Relaxed structures: RuPtCoAl3

Biaxial strain was applied to RuPtCoAl3 in the (001) plane. Positive strain is tensile. The atoms and the rest of the lattice relaxed, so that the only stress is the imposed one.

RuPtCoAl3 (P4mm), -3% biaxial strain in the (001) plane, spin-polarized, relaxed in PBEsol (VASP):
{"group": "P4mm", "cell": {"a": 2.898, "c": 8.93}, "sites": [["Al", "1a", 0, 0, 0.0139], ["Al", "1a", 0, 0, 0.3396], ["Al", "1a", 0, 0, 0.6458], ["Co", "1b", 0.5, 0.5, 0.5002], ["Pt", "1b", 0.5, 0.5, 0.8276], ["Ru", "1b", 0.5, 0.5, 0.173]]}

RuPtCoAl3 (P4mm), -1.5% biaxial strain in the (001) plane, spin-polarized, relaxed in PBEsol (VASP):
{"group": "P4mm", "cell": {"a": 2.942, "c": 8.792}, "sites": [["Al", "1a", 0, 0, 0.0138], ["Al", "1a", 0, 0, 0.3385], ["Al", "1a", 0, 0, 0.6471], ["Co", "1b", 0.5, 0.5, 0.5007], ["Pt", "1b", 0.5, 0.5, 0.8274], ["Ru", "1b", 0.5, 0.5, 0.1725]]}

RuPtCoAl3 (P4mm), +1.5% biaxial strain in the (001) plane, spin-polarized, relaxed in PBEsol (VASP):
{"group": "P4mm", "cell": {"a": 3.032, "c": 8.587}, "sites": [["Al", "1a", 0, 0, 0.0131], ["Al", "1a", 0, 0, 0.337], ["Al", "1a", 0, 0, 0.6498], ["Co", "1b", 0.5, 0.5, 0.5014], ["Pt", "1b", 0.5, 0.5, 0.8268], ["Ru", "1b", 0.5, 0.5, 0.1719]]}

RuPtCoAl3 (P4mm), +3% biaxial strain in the (001) plane, spin-polarized, relaxed in PBEsol (VASP):
{"group": "P4mm", "cell": {"a": 3.077, "c": 8.505}, "sites": [["Al", "1a", 0, 0, 0.0124], ["Al", "1a", 0, 0, 0.3364], ["Al", "1a", 0, 0, 0.6512], ["Co", "1b", 0.5, 0.5, 0.5016], ["Pt", "1b", 0.5, 0.5, 0.8265], ["Ru", "1b", 0.5, 0.5, 0.1718]]}

RuPtCoAl3 (P4mm), +3% biaxial strain in the (001) plane, other dimensions held, spin-polarized, relaxed in PBEsol (VASP):
{"group": "P4mm", "cell": {"a": 3.077, "c": 8.68}, "sites": [["Al", "1a", 0, 0, 0.0134], ["Al", "1a", 0, 0, 0.3361], ["Al", "1a", 0, 0, 0.6506], ["Co", "1b", 0.5, 0.5, 0.5018], ["Pt", "1b", 0.5, 0.5, 0.8267], ["Ru", "1b", 0.5, 0.5, 0.1715]]}
